Orthorhombic TiSb4 from first principles

TiSb4 was modelled from TiBi4 (Ibam) by replacing Bi by Sb.

How was it computed?
We optimised the atoms and lattice with plane-wave r2SCAN+D3(BJ), keeping the symmetry. We then ran the hybrid HISS+SOC on the result. For comparison we relaxed it with the hybrid HSE06+D3(BJ) and rVV10.

Computing times, on virtual CPUs of a shared AMD EPYC server
Method | k-points | One run
r2SCAN+D3(BJ) | 6×6×6 | 84 s on 1 CPU
rVV10 | 6×6×6 | 56 s on 1 CPU
r2SCAN | 6×6×6 | 56 s on 1 CPU
HISS+SOC | 6×6×6 | 4.4 min on 16 CPUs
HSE06+D3(BJ) | 6×6×6 | 46 s on 8 CPUs
One run is the wall time to compute the 10-atom cell from scratch, at fixed geometry with those k-points, plus any analysis of its bands, orbitals and charges, which differs between methods.

A machine-learned potential finds that this structure, once disturbed, distorts and gains at least 20 meV per atom. HSE06+D3(BJ): In tests on layered crystals, this functional made a layer's own lattice about 1% too small, and put the layers about 3% too close. HSE06+D3(BJ) tends to make a metal's bands too wide and its moments too large, so a GGA is often nearer to measurement. HISS+SOC tends to make a metal's bands too wide and its moments too large, so a GGA is often nearer to measurement. HISS is a doubly range-separated hybrid on PBE, with exact exchange only at middle range. The density of states is a broadened average over interpolated bands, and can be 20% or more from the value at the Fermi level itself.

Where are the atoms?
The crystal is orthorhombic (Ibam). Its primitive cell in extended XYZ format, in Å:
10
Lattice="-3.4183 6.2988 2.8637 3.4183 -6.2988 2.8637 3.4183 6.2988 -2.8637" pbc="T T T"
Ti 0 0 4.296
Ti 0 0 1.432
Sb 1.165 2.121 2.864
Sb 2.253 4.178 0
Sb -2.253 4.178 2.864
Sb 5.671 2.121 0
Sb 1.138 5.203 2.864
Sb 2.281 1.096 0
Sb 1.138 7.394 0
Sb 2.281 -1.096 2.864

What does the calculation predict?
Property | r2SCAN+D3(BJ) | HSE06+D3(BJ) | rVV10 | HISS+SOC
Formation energy (eV/atom) | −0.075 | −0.153 | −0.030 | n/a
Volume per atom (Å³) | 24.66 | 22.84 | 26.66 | n/a
Density of states within 0.4 eV of E_F (states/eV per atom) | 0.50 | 0.40 | 0.63 | 0.40

It has no band gap in r2SCAN+D3(BJ), and the states at the Fermi level are mainly Sb p and Ti d. It has none in HISS+SOC or HSE06+D3(BJ) either.

What is known of its stability?
At 0 K, r2SCAN+D3(BJ) finds almost no stiffness against one strain.